Relaxed structures: Rh3AlPt23

A second Al atom was put on Pt sites at different distances from the first, in Al-doped RhPt8. All runs used one cell of 27 atoms, in which the atoms and the lattice relaxed.

Rh3AlPt23 (Imm2), relaxed in r2SCAN:
{"group": "Imm2", "cell": {"a": 8.314, "b": 11.751, "c": 8.313}, "sites": [["Al", "2a", 0, 0, 0.667], ["Pt", "2a", 0, 0, 0.3375], ["Pt", "4c", 0.165, 0.5, 0.835], ["Pt", "4c", 0.1682, 0.5, 0.5005], ["Pt", "4c", 0.1695, 0.5, 0.1654], ["Pt", "4d", 0, 0.3331, 0.3314], ["Pt", "4d", 0, 0.3331, 0.6689], ["Pt", "8e", 0.1629, 0.1632, 0.8321], ["Pt", "8e", 0.165, 0.1669, 0.1651], ["Pt", "8e", 0.1658, 0.1644, 0.5024], ["Rh", "2a", 0, 0, 0.9953], ["Rh", "4d", 0, 0.333, 0.9999]]}

Rh3AlPt23 (Imm2), relaxed in PBEsol:
{"group": "Imm2", "cell": {"a": 8.269, "b": 11.688, "c": 8.268}, "sites": [["Al", "2a", 0, 0, 0.6673], ["Pt", "2a", 0, 0, 0.3367], ["Pt", "4c", 0.1652, 0.5, 0.8351], ["Pt", "4c", 0.1684, 0.5, 0.5002], ["Pt", "4c", 0.1691, 0.5, 0.1654], ["Pt", "4d", 0, 0.3331, 0.6687], ["Pt", "4d", 0, 0.3332, 0.3315], ["Pt", "8e", 0.1632, 0.1637, 0.8324], ["Pt", "8e", 0.1651, 0.1669, 0.1651], ["Pt", "8e", 0.166, 0.1647, 0.5021], ["Rh", "2a", 0, 0, 0.996], ["Rh", "4d", 0, 0.3331, 0.9999]]}

Rh3Al2Pt22 (P1), close pair, relaxed in r2SCAN:
27
Lattice="4.1143 4.1237 5.8864 -4.1715 4.169 5.8948 4.1596 -4.1601 5.88" pbc="T T T"
Pt -1.374 1.387 1.968
Pt 2.741 -0.014 3.926
Pt -0.028 2.757 3.951
Pt -1.388 1.4 5.89
Pt 1.355 1.362 5.881
Al -1.377 4.115 5.955
Pt -2.78 2.799 7.831
Pt -2.794 5.511 7.843
Rh 0.002 0.015 7.868
Pt 2.714 0.014 7.85
Pt -0.017 2.752 7.851
Pt 2.74 2.755 7.872
Pt 4.019 1.321 9.841
Pt -1.35 1.371 9.812
Al 1.318 1.417 9.758
Pt 1.367 4.119 9.815
Rh 4.102 4.107 9.817
Pt 1.42 -1.239 9.86
Rh 0.094 0.063 11.743
Pt 2.686 2.651 11.732
Pt 5.491 -0.015 11.768
Pt -0.022 2.745 11.75
Pt 5.462 2.744 11.762
Pt -0.033 5.566 11.77
Pt 4.111 1.371 13.721
Pt 1.353 4.138 13.74
Pt 2.765 2.78 15.705

Rh3Al2Pt22 (P1), close pair, relaxed in PBEsol:
27
Lattice="4.0981 4.1078 5.8522 -4.1464 4.1463 5.8591 4.1366 -4.1372 5.8458" pbc="T T T"
Pt -1.365 1.381 1.956
Pt 2.73 -0.011 3.901
Pt -0.025 2.746 3.927
Pt 1.35 1.359 5.849
Pt -1.379 1.388 5.856
Al -1.368 4.094 5.916
Rh 0 0.013 7.816
Pt 2.704 0.015 7.807
Pt -0.014 2.74 7.804
Pt 2.733 2.747 7.822
Pt -2.764 2.782 7.789
Pt -2.775 5.485 7.797
Al 1.312 1.406 9.7
Pt 1.408 -1.249 9.795
Pt 4.012 1.324 9.781
Pt -1.348 1.367 9.753
Pt 1.364 4.104 9.756
Rh 4.086 4.092 9.76
Pt 5.474 -0.011 11.7
Rh 0.086 0.057 11.676
Pt -0.017 2.733 11.683
Pt 2.684 2.654 11.668
Pt 5.441 2.736 11.694
Pt -0.026 5.539 11.701
Pt 4.097 1.369 13.642
Pt 1.349 4.119 13.659
Pt 2.755 2.77 15.612

Rh3Al2Pt22 (Fmm2), middle pair, relaxed in r2SCAN:
{"group": "Fmm2", "cell": {"a": 11.723, "b": 11.734, "c": 11.741}, "sites": [["Al", "8d", 0.166, 0, 0.1662], ["Pt", "4a", 0, 0, 0.3306], ["Pt", "4a", 0, 0, 0.6648], ["Pt", "8c", 0, 0.1603, 0.1655], ["Pt", "8c", 0, 0.1669, 0.835], ["Pt", "8d", 0.1676, 0, 0.5019], ["Pt", "8d", 0.1688, 0, 0.8312], ["Pt", "16e", 0.1648, 0.1635, 0.0024], ["Pt", "16e", 0.1655, 0.1648, 0.3319], ["Pt", "16e", 0.1682, 0.1647, 0.6657], ["Rh", "4a", 0, 0, 0.0042], ["Rh", "8c", 0, 0.167, 0.5003]]}

Rh3Al2Pt22 (Fmm2), middle pair, relaxed in PBEsol:
{"group": "Fmm2", "cell": {"a": 11.667, "b": 11.673, "c": 11.676}, "sites": [["Al", "8d", 0.1657, 0, 0.1661], ["Pt", "4a", 0, 0, 0.3309], ["Pt", "4a", 0, 0, 0.6649], ["Pt", "8c", 0, 0.1611, 0.1655], ["Pt", "8c", 0, 0.167, 0.835], ["Pt", "8d", 0.1674, 0, 0.5015], ["Pt", "8d", 0.1683, 0, 0.8318], ["Pt", "16e", 0.1649, 0.164, 0.0022], ["Pt", "16e", 0.1656, 0.1649, 0.3321], ["Pt", "16e", 0.168, 0.165, 0.6658], ["Rh", "4a", 0, 0, 0.0035], ["Rh", "8c", 0, 0.1669, 0.5003]]}

Rh3Al2Pt22 (P1), far pair, relaxed in r2SCAN:
27
Lattice="4.1563 4.1386 5.8605 -4.1518 4.1312 5.8626 4.1488 -4.1506 5.8743" pbc="T T T"
Pt -1.371 1.365 1.96
Rh -0.001 -0.005 3.911
Pt 2.749 -0.045 3.905
Pt -0.011 2.769 3.936
Pt 4.12 -1.434 5.837
Pt -1.37 1.393 5.871
Pt 1.374 1.361 5.863
Pt 4.149 1.384 5.863
Pt 2.753 -0.012 7.823
Pt -0.032 2.733 7.823
Pt -2.748 2.759 7.812
Pt 2.781 2.763 7.821
Pt -2.758 5.479 7.775
Rh -0.017 0.01 7.855
Pt 1.394 -1.361 9.826
Pt 1.343 1.333 9.806
Pt 4.164 1.366 9.795
Pt 1.399 4.129 9.775
Rh 0.015 -0.007 11.719
Al 2.767 -0.008 11.744
Pt 5.533 0.004 11.714
Pt 2.773 2.712 11.729
Pt 5.538 2.738 11.699
Pt 4.129 1.351 13.663
Pt 1.429 4.15 13.718
Pt 2.796 2.813 15.645
Al 2.774 5.493 15.63

Rh3Al2Pt22 (P1), far pair, relaxed in PBEsol:
27
Lattice="4.1338 4.123 5.8321 -4.1279 4.1145 5.8339 4.1253 -4.1271 5.841" pbc="T T T"
Pt -1.363 1.36 1.949
Rh 0.001 -0.003 3.891
Pt 2.735 -0.039 3.885
Pt -0.01 2.758 3.915
Pt 4.103 -1.42 5.809
Pt -1.364 1.387 5.842
Pt 1.366 1.36 5.832
Pt 4.127 1.382 5.833
Pt -2.743 5.461 7.743
Rh -0.014 0.01 7.808
Pt 2.738 -0.006 7.783
Pt -0.027 2.726 7.782
Pt -2.736 2.751 7.772
Pt 2.766 2.755 7.782
Pt 4.141 1.368 9.743
Pt 1.391 4.115 9.726
Pt 1.382 -1.351 9.767
Pt 1.341 1.335 9.753
Pt 5.506 2.734 11.643
Rh 0.013 -0.002 11.66
Al 2.749 -0.001 11.682
Pt 5.507 0.01 11.654
Pt 2.759 2.712 11.67
Pt 4.109 1.356 13.595
Pt 1.417 4.135 13.644
Pt 2.778 2.799 15.563
Al 2.764 5.473 15.551
